Magnetic moments of SrCrB3O7 (Cmme)

The starting structure is that of CaAlB3O7 (Cmme), with Al replaced by Cr, and Ca replaced by Sr.

VASP relaxed the atoms and the lattice in PBE+U, with PBE PAW potentials (B, O, Cr_pv, Sr_sv), a 520 eV cutoff, Gaussian smearing of 0.05 eV, U = 3.7 eV on Cr d and 4×4×5 k-points along the computed cell's own vectors. r2SCAN was run once at that geometry, with no U, from the same starting spins. Its potential for Cr has the 3p shell in the core. The spins are collinear and spin–orbit coupling is left out, so no moment has an orbital part. An atom's moment is the part within a sphere round it, so the atoms' moments needn't add up to the cell's. In a test, such moments on V to Ni lay typically 0.2 to 0.4 μB from measured ordered moments. In a test, a search of spin orders like the one below ended with antiparallel spins for three in four known antiferromagnets, and with parallel ones for seven in eight ferromagnets.

Computing times, on virtual CPUs of a shared server
Method | k-points | Work | Runs | Total CPU time
PBE+U (VASP) | 4×4×5 | 1 cell of 24 atoms, relaxed | 3 | 39 min
r2SCAN (VASP) | 4×4×5 | 1 cell of 24 atoms, fixed geometry | 1 | 30 min
A total includes any relaxation, mostly from another method's geometry, and further runs for band edges, spin states, other properties or references, whose cells and meshes can differ.

The PBE+U formation energy is against the pure elements, each relaxed by the same method but with no U on Cr. It includes the fitted corrections of Wang et al. (2021) that the Materials Project uses: −0.687 eV for each O and −1.999 eV for each Cr. In a test on known compounds, such values lay typically 0.05 eV per atom from measured enthalpies, and over 0.18 in one case of ten. It doesn't show whether the crystal is stable against other compounds.

The crystal is orthorhombic, Cmme (No. 67), with a = 8.138 Å, b = 12.046 Å, c = 4.599 Å. These and the sites are of the conventional cell, and the computed one has 24 atoms.

Element | Site | Position | Spin moment in PBE+U (μB) | Spin moment in r2SCAN (μB)
B | 8m | 0, 0.1375, 0.4620 | 0.01 | 0.01
B | 4b | 1/4, 0, 1/2 | 0.01 | 0.01
O | 8m | 0, 0.6351, 0.2339 | 0.00 | 0.01
O | 16o | 0.1460, 0.0733, 0.3125 | −0.02 | −0.01
O | 4g | 0, 1/4, 0.3381 | 0.00 | 0.00
Cr | 4c | 0, 0, 0 | 2.95 | 2.89
Sr | 4e | 1/4, 1/4, 0 | 0.00 | 0.00

Property | Method and value
Net spin moment of the 24-atom cell | PBE+U gives 6.00 μB, r2SCAN gives 6.00 μB
Formation energy | PBE+U gives −2.925 eV/atom
Volume | PBE+U gives 9.39 Å³ per atom

In PBE+U the state given has parallel spins, and a gap at the computed k-points. Its spins started with sizes of 4 μB on Cr. The crystal was first relaxed from a start with parallel spins, and one other pattern of signs was then tried at that geometry. The first state is the one given. The other had antiparallel spins that cancel, and lay within 1 meV per atom of Cr of it, above or below. So small a difference leaves the true order open. The relaxation kept the symmetry of the atoms and their starting spins. Any distortions of under 0.02 Å were then averaged out.